Relaxed structures: YScNb2O8

In YScNb2O8, a fraction x of the Nb atoms was replaced by Ta. Every composition used one cell of 12 atoms with 2 of these sites, and the atoms and the lattice relaxed.

YScTaNbO8 (P2), relaxed in PBEsol (VASP):
{"group": "P2", "cell": {"a": 4.975, "b": 5.608, "c": 5.157, "beta": 93.59}, "sites": [["Nb", "1b", 0, 0.8108, 0.5], ["O", "2e", 0.2037, 0.9111, 0.2097], ["O", "2e", 0.236, 0.0937, 0.713], ["O", "2e", 0.2587, 0.5986, 0.6425], ["O", "2e", 0.2603, 0.3918, 0.1633], ["Sc", "1d", 0.5, 0.3005, 0.5], ["Ta", "1a", 0, 0.1867, 0], ["Y", "1c", 0.5, 0.7116, 0]]}
